Crystal record: FeNi2TeO6 (R3)

FeNi2TeO6 was built from CoNi2TeO6 (R3; itself made from Ni3TeO6 by substitution) by replacing Co by Fe.

Structure relaxed by PBE in the program VASP. Relaxed separately: the machine-learned potential MACE-MPA-0.

Computing times, on virtual CPUs of a shared server
Method | k-points | One run
PBE (VASP) | 7×7×7 | 2.8 min on 4 CPUs
MACE-MPA-0 | n/a | under 1 s on 1 CPU
One run is the wall time to compute the 10-atom cell from scratch, at fixed geometry with those k-points, plus any analysis of its bands, orbitals and charges, which differs between methods.

The density of states is a broadened average over interpolated bands, and can be 20% or more from the value at the Fermi level itself. The orbitals' densities at the program's own Fermi level add up to more than the PBE density of states. Two such values in three are over 10% too low, and some by half. PBE often misses the gap of magnetic compounds like this one. Bulk FeNi2TeO6 was computed with one antiparallel order, which can lower its symmetry. At its relaxed geometry under PBE, the parallel order ends about 255 meV per magnetic atom higher, and no other order was tried.

The crystal is trigonal (R3). Its primitive cell in fractional coordinates:
a, b, c = 5.584, 5.584, 5.584 Å; α, β, γ = 55.06°, 55.06°, 55.06°
O 0.8894 0.583 0.193
O 0.193 0.8894 0.583
O 0.583 0.193 0.8894
O 0.6945 0.0795 0.3869
O 0.0795 0.3869 0.6945
O 0.3869 0.6945 0.0795
Fe 0.7802 0.7802 0.7802
Ni 0.9846 0.9846 0.9846
Ni 0.4888 0.4888 0.4888
Te 0.2884 0.2884 0.2884

At 0 K, MACE-MPA-0 finds no imaginary vibration in a supercell of 80 atoms.

Property | PBE | MACE-MPA-0
Formation energy (eV/atom) | −0.914 | n/a
Spin moment per atom (μB) | 0.41 | n/a
Volume per atom (Å³) | 10.90 | 11.13
Bulk modulus (GPa) | n/a | 183
Density of states at E_F (states/eV per atom) | 0.10 | n/a

It has no band gap in PBE, and the states at the Fermi level are mainly Fe d and O p.